Relaxed structures: Cs3H2F

Biaxial strain was applied to Cs3H2F in the (001) plane. Positive strain is tensile. Indices refer to the conventional cell of the ordered crystal (Immm). On the cubic axes of the simpler crystal in which H and F aren't told apart, (001) is of the type {110}. The atoms and the rest of the lattice relaxed, so that the only stress is the imposed one.

Cs3H2F (Immm), relaxed in r2SCAN (our DFT code):
{"group": "Immm", "cell": {"a": 4.389, "b": 6.225, "c": 13.259}, "sites": [["Cs", "2a", 0, 0, 0], ["Cs", "4i", 0, 0, 0.3428], ["F", "2d", 0, 0.5, 0], ["H", "4j", 0, 0.5, 0.3321]]}

Cs3H2F (Immm), relaxed in PBEsol+D3(BJ) (SIESTA):
{"group": "Immm", "cell": {"a": 4.236, "b": 6.0, "c": 12.786}, "sites": [["Cs", "2a", 0, 0, 0], ["Cs", "4i", 0, 0, 0.3401], ["F", "2d", 0, 0.5, 0], ["H", "4j", 0, 0.5, 0.3323]]}

Cs3H2F (Immm), -0.75% biaxial strain in the (001) plane, relaxed in r2SCAN (our DFT code):
{"group": "Immm", "cell": {"a": 4.355, "b": 6.179, "c": 13.333}, "sites": [["Cs", "2a", 0, 0, 0], ["Cs", "4i", 0, 0, 0.3426], ["F", "2d", 0, 0.5, 0], ["H", "4j", 0, 0.5, 0.3321]]}

Cs3H2F (Immm), -0.75% biaxial strain in the (001) plane, relaxed in PBEsol (our DFT code):
{"group": "Immm", "cell": {"a": 4.292, "b": 6.086, "c": 13.113}, "sites": [["Cs", "2a", 0, 0, 0], ["Cs", "4i", 0, 0, 0.3409], ["F", "2d", 0, 0.5, 0], ["H", "4j", 0, 0.5, 0.3324]]}

Cs3H2F (Immm), -0.75% biaxial strain in the (001) plane, relaxed in r2SCAN+D3(BJ) (our DFT code):
{"group": "Immm", "cell": {"a": 4.323, "b": 6.13, "c": 13.235}, "sites": [["Cs", "2a", 0, 0, 0], ["Cs", "4i", 0, 0, 0.3419], ["F", "2d", 0, 0.5, 0], ["H", "4j", 0, 0.5, 0.332]]}

Cs3H2F (Immm), -0.75% biaxial strain in the (001) plane, relaxed in PBEsol+D3(BJ) (SIESTA):
{"group": "Immm", "cell": {"a": 4.204, "b": 5.955, "c": 12.851}, "sites": [["Cs", "2a", 0, 0, 0], ["Cs", "4i", 0, 0, 0.3398], ["F", "2d", 0, 0.5, 0], ["H", "4j", 0, 0.5, 0.3322]]}

Cs3H2F (Immm), +0.75% biaxial strain in the (001) plane, relaxed in r2SCAN (our DFT code):
{"group": "Immm", "cell": {"a": 4.421, "b": 6.272, "c": 13.191}, "sites": [["Cs", "2a", 0, 0, 0], ["Cs", "4i", 0, 0, 0.343], ["F", "2d", 0, 0.5, 0], ["H", "4j", 0, 0.5, 0.3322]]}

Cs3H2F (Immm), +0.75% biaxial strain in the (001) plane, relaxed in PBEsol (our DFT code):
{"group": "Immm", "cell": {"a": 4.357, "b": 6.178, "c": 12.981}, "sites": [["Cs", "2a", 0, 0, 0], ["Cs", "4i", 0, 0, 0.3414], ["F", "2d", 0, 0.5, 0], ["H", "4j", 0, 0.5, 0.3325]]}

Cs3H2F (Immm), +0.75% biaxial strain in the (001) plane, relaxed in r2SCAN+D3(BJ) (our DFT code):
{"group": "Immm", "cell": {"a": 4.389, "b": 6.223, "c": 13.091}, "sites": [["Cs", "2a", 0, 0, 0], ["Cs", "4i", 0, 0, 0.3423], ["F", "2d", 0, 0.5, 0], ["H", "4j", 0, 0.5, 0.332]]}

Cs3H2F (Immm), +0.75% biaxial strain in the (001) plane, relaxed in PBEsol+D3(BJ) (SIESTA):
{"group": "Immm", "cell": {"a": 4.267, "b": 6.045, "c": 12.722}, "sites": [["Cs", "2a", 0, 0, 0], ["Cs", "4i", 0, 0, 0.3403], ["F", "2d", 0, 0.5, 0], ["H", "4j", 0, 0.5, 0.3323]]}

Cs3H2F (Immm), +1.5% biaxial strain in the (001) plane, relaxed in r2SCAN (our DFT code):
{"group": "Immm", "cell": {"a": 4.454, "b": 6.319, "c": 13.124}, "sites": [["Cs", "2a", 0, 0, 0], ["Cs", "4i", 0, 0, 0.3432], ["F", "2d", 0, 0.5, 0], ["H", "4j", 0, 0.5, 0.3322]]}

Cs3H2F (Immm), +1.5% biaxial strain in the (001) plane, relaxed in PBEsol (our DFT code):
{"group": "Immm", "cell": {"a": 4.389, "b": 6.224, "c": 12.918}, "sites": [["Cs", "2a", 0, 0, 0], ["Cs", "4i", 0, 0, 0.3417], ["F", "2d", 0, 0.5, 0], ["H", "4j", 0, 0.5, 0.3325]]}

Cs3H2F (Immm), +1.5% biaxial strain in the (001) plane, relaxed in r2SCAN+D3(BJ) (our DFT code):
{"group": "Immm", "cell": {"a": 4.421, "b": 6.269, "c": 13.023}, "sites": [["Cs", "2a", 0, 0, 0], ["Cs", "4i", 0, 0, 0.3425], ["F", "2d", 0, 0.5, 0], ["H", "4j", 0, 0.5, 0.3321]]}

Cs3H2F (Immm), +1.5% biaxial strain in the (001) plane, relaxed in PBEsol+D3(BJ) (SIESTA):
{"group": "Immm", "cell": {"a": 4.299, "b": 6.09, "c": 12.659}, "sites": [["Cs", "2a", 0, 0, 0], ["Cs", "4i", 0, 0, 0.3405], ["F", "2d", 0, 0.5, 0], ["H", "4j", 0, 0.5, 0.3323]]}

Cs3H2F (Immm), +1.5% biaxial strain in the (001) plane, other dimensions held, relaxed in r2SCAN (our DFT code):
{"group": "Immm", "cell": {"a": 4.454, "b": 6.319, "c": 13.262}, "sites": [["Cs", "2a", 0, 0, 0], ["Cs", "4i", 0, 0, 0.3436], ["F", "2d", 0, 0.5, 0], ["H", "4j", 0, 0.5, 0.3323]]}

Cs3H2F (Immm), +1.5% biaxial strain in the (001) plane, other dimensions held, relaxed in PBEsol (our DFT code):
{"group": "Immm", "cell": {"a": 4.389, "b": 6.224, "c": 13.046}, "sites": [["Cs", "2a", 0, 0, 0], ["Cs", "4i", 0, 0, 0.342], ["F", "2d", 0, 0.5, 0], ["H", "4j", 0, 0.5, 0.3326]]}

Cs3H2F (Immm), +1.5% biaxial strain in the (001) plane, other dimensions held, relaxed in r2SCAN+D3(BJ) (our DFT code):
{"group": "Immm", "cell": {"a": 4.421, "b": 6.269, "c": 13.162}, "sites": [["Cs", "2a", 0, 0, 0], ["Cs", "4i", 0, 0, 0.3429], ["F", "2d", 0, 0.5, 0], ["H", "4j", 0, 0.5, 0.3322]]}

Cs3H2F (Immm), +1.5% biaxial strain in the (001) plane, other dimensions held, relaxed in PBEsol+D3(BJ) (SIESTA):
{"group": "Immm", "cell": {"a": 4.299, "b": 6.09, "c": 12.787}, "sites": [["Cs", "2a", 0, 0, 0], ["Cs", "4i", 0, 0, 0.3409], ["F", "2d", 0, 0.5, 0], ["H", "4j", 0, 0.5, 0.3323]]}
